Relaxed structures: TiMo2Al

In TiMo2Al, every Al atom was replaced by Cu, Ir or Pt. Each began in the structure of TiMo2Al, and the atoms and the lattice relaxed within its symmetry.

TiMo2Al (F-43m), relaxed in LDA (VASP):
{"group": "F-43m", "cell": {"a": 6.204}, "sites": [["Al", "4d", 0.25, 0.25, 0.75], ["Mo", "4b", 0, 0, 0.5], ["Mo", "4c", 0.25, 0.25, 0.25], ["Ti", "4a", 0, 0, 0]]}

TiMo2Al (F-43m), relaxed in MS1 (VASP):
{"group": "F-43m", "cell": {"a": 6.287}, "sites": [["Al", "4d", 0.25, 0.25, 0.75], ["Mo", "4b", 0, 0, 0.5], ["Mo", "4c", 0.25, 0.25, 0.25], ["Ti", "4a", 0, 0, 0]]}

TiMo2Cu (F-43m), relaxed in PBEsol (our DFT code):
{"group": "F-43m", "cell": {"a": 6.147}, "sites": [["Cu", "4d", 0.25, 0.25, 0.75], ["Mo", "4b", 0, 0, 0.5], ["Mo", "4c", 0.25, 0.25, 0.25], ["Ti", "4a", 0, 0, 0]]}

TiMo2Cu (F-43m), relaxed in LDA (VASP):
{"group": "F-43m", "cell": {"a": 6.105}, "sites": [["Cu", "4d", 0.25, 0.25, 0.75], ["Mo", "4b", 0, 0, 0.5], ["Mo", "4c", 0.25, 0.25, 0.25], ["Ti", "4a", 0, 0, 0]]}

TiMo2Cu (F-43m), relaxed in MS1 (VASP):
{"group": "F-43m", "cell": {"a": 6.184}, "sites": [["Cu", "4d", 0.25, 0.25, 0.75], ["Mo", "4b", 0, 0, 0.5], ["Mo", "4c", 0.25, 0.25, 0.25], ["Ti", "4a", 0, 0, 0]]}

TiMo2Ir (F-43m), relaxed in PBEsol (our DFT code):
{"group": "F-43m", "cell": {"a": 6.199}, "sites": [["Ir", "4d", 0.25, 0.25, 0.75], ["Mo", "4b", 0, 0, 0.5], ["Mo", "4c", 0.25, 0.25, 0.25], ["Ti", "4a", 0, 0, 0]]}

TiMo2Ir (F-43m), relaxed in LDA (VASP):
{"group": "F-43m", "cell": {"a": 6.169}, "sites": [["Ir", "4d", 0.25, 0.25, 0.75], ["Mo", "4b", 0, 0, 0.5], ["Mo", "4c", 0.25, 0.25, 0.25], ["Ti", "4a", 0, 0, 0]]}

TiMo2Ir (F-43m), relaxed in MS1 (VASP):
{"group": "F-43m", "cell": {"a": 6.226}, "sites": [["Ir", "4d", 0.25, 0.25, 0.75], ["Mo", "4b", 0, 0, 0.5], ["Mo", "4c", 0.25, 0.25, 0.25], ["Ti", "4a", 0, 0, 0]]}

TiMo2Pt (F-43m), relaxed in PBEsol (our DFT code):
{"group": "F-43m", "cell": {"a": 6.245}, "sites": [["Mo", "4b", 0, 0, 0.5], ["Mo", "4c", 0.25, 0.25, 0.25], ["Pt", "4d", 0.25, 0.25, 0.75], ["Ti", "4a", 0, 0, 0]]}

TiMo2Pt (F-43m), relaxed in LDA (VASP):
{"group": "F-43m", "cell": {"a": 6.211}, "sites": [["Mo", "4b", 0, 0, 0.5], ["Mo", "4c", 0.25, 0.25, 0.25], ["Pt", "4d", 0.25, 0.25, 0.75], ["Ti", "4a", 0, 0, 0]]}

TiMo2Pt (F-43m), relaxed in MS1 (VASP):
{"group": "F-43m", "cell": {"a": 6.271}, "sites": [["Mo", "4b", 0, 0, 0.5], ["Mo", "4c", 0.25, 0.25, 0.25], ["Pt", "4d", 0.25, 0.25, 0.75], ["Ti", "4a", 0, 0, 0]]}

TiMo2Ir (F-43m), held on the lattice of TiMo2Al, relaxed in r2SCAN (our DFT code):
{"group": "F-43m", "cell": {"a": 6.283}, "sites": [["Ir", "4d", 0.25, 0.25, 0.75], ["Mo", "4b", 0, 0, 0.5], ["Mo", "4c", 0.25, 0.25, 0.25], ["Ti", "4a", 0, 0, 0]]}

TiMo2Ir (F-43m), held on the lattice of TiMo2Al, relaxed in PBEsol (our DFT code):
{"group": "F-43m", "cell": {"a": 6.244}, "sites": [["Ir", "4d", 0.25, 0.25, 0.75], ["Mo", "4b", 0, 0, 0.5], ["Mo", "4c", 0.25, 0.25, 0.25], ["Ti", "4a", 0, 0, 0]]}

TiMo2Ir (F-43m), held on the lattice of TiMo2Al, relaxed in LDA (VASP):
{"group": "F-43m", "cell": {"a": 6.204}, "sites": [["Ir", "4d", 0.25, 0.25, 0.75], ["Mo", "4b", 0, 0, 0.5], ["Mo", "4c", 0.25, 0.25, 0.25], ["Ti", "4a", 0, 0, 0]]}

TiMo2Ir (F-43m), held on the lattice of TiMo2Al, relaxed in MS1 (VASP):
{"group": "F-43m", "cell": {"a": 6.287}, "sites": [["Ir", "4d", 0.25, 0.25, 0.75], ["Mo", "4b", 0, 0, 0.5], ["Mo", "4c", 0.25, 0.25, 0.25], ["Ti", "4a", 0, 0, 0]]}
